Relaxed structures: Ta3VSe10

Biaxial strain was applied to Ta3VSe10 in the (001) plane. Positive strain is tensile. Indices refer to the conventional cell of the ordered crystal (Cm). The atoms and the rest of the lattice relaxed, so that the only stress is the imposed one.

Ta3VSe10 (Cm), -1% biaxial strain in the (001) plane, relaxed in PBEsol (VASP):
{"group": "Cm", "cell": {"a": 12.174, "b": 6.522, "c": 11.021, "beta": 116.77}, "sites": [["Se", "2a", 0.0098, 0, 0.6077], ["Se", "2a", 0.4974, 0.5, 0.1087], ["Se", "4b", 0.1504, 0.2684, 0.9259], ["Se", "4b", 0.1584, 0.2643, 0.4333], ["Se", "4b", 0.3367, 0.2272, 0.7669], ["Se", "4b", 0.3492, 0.2316, 0.2751], ["Ta", "2a", 0.1903, 0, 0.092], ["Ta", "2a", 0.3063, 0.5, 0.8961], ["Ta", "2a", 0.3136, 0.5, 0.407], ["V", "2a", 0.1933, 0, 0.5862]]}

Ta3VSe10 (Cm), +1% biaxial strain in the (001) plane, relaxed in PBEsol (VASP):
{"group": "Cm", "cell": {"a": 12.421, "b": 6.654, "c": 10.88, "beta": 117.91}, "sites": [["Se", "2a", 0.4858, 0.5, 0.3925], ["Se", "2a", 0.4984, 0.5, 0.8913], ["Se", "4b", 0.1527, 0.2686, 0.7229], ["Se", "4b", 0.1658, 0.2726, 0.2299], ["Se", "4b", 0.3397, 0.2354, 0.5678], ["Se", "4b", 0.3505, 0.2313, 0.0767], ["Ta", "2a", 0.1861, 0, 0.5925], ["Ta", "2a", 0.1953, 0, 0.1029], ["Ta", "2a", 0.3104, 0.5, 0.9104], ["V", "2a", 0.3067, 0.5, 0.4157]]}

Ta3VSe10 (Cm), +2% biaxial strain in the (001) plane, relaxed in PBEsol (VASP):
{"group": "Cm", "cell": {"a": 12.543, "b": 6.72, "c": 10.837, "beta": 118.51}, "sites": [["Se", "2a", 0.4838, 0.5, 0.393], ["Se", "2a", 0.4967, 0.5, 0.8914], ["Se", "4b", 0.1539, 0.2686, 0.7227], ["Se", "4b", 0.1673, 0.2724, 0.2281], ["Se", "4b", 0.3378, 0.2354, 0.5675], ["Se", "4b", 0.351, 0.2313, 0.0779], ["Ta", "2a", 0.1857, 0, 0.5926], ["Ta", "2a", 0.1962, 0, 0.1023], ["Ta", "2a", 0.3111, 0.5, 0.9119], ["V", "2a", 0.3065, 0.5, 0.4163]]}

Ta3VSe10 (Cm), +2% biaxial strain in the (001) plane, other dimensions held, relaxed in PBEsol (VASP):
{"group": "Cm", "cell": {"a": 12.544, "b": 6.72, "c": 10.986, "beta": 117.79}, "sites": [["Se", "2a", 0.4868, 0.5, 0.3971], ["Se", "2a", 0.4991, 0.5, 0.8957], ["Se", "4b", 0.1562, 0.2686, 0.724], ["Se", "4b", 0.1689, 0.2723, 0.2301], ["Se", "4b", 0.3354, 0.2361, 0.5641], ["Se", "4b", 0.3472, 0.2315, 0.0735], ["Ta", "2a", 0.1859, 0, 0.5934], ["Ta", "2a", 0.1954, 0, 0.1036], ["Ta", "2a", 0.3108, 0.5, 0.9111], ["V", "2a", 0.3066, 0.5, 0.4156]]}
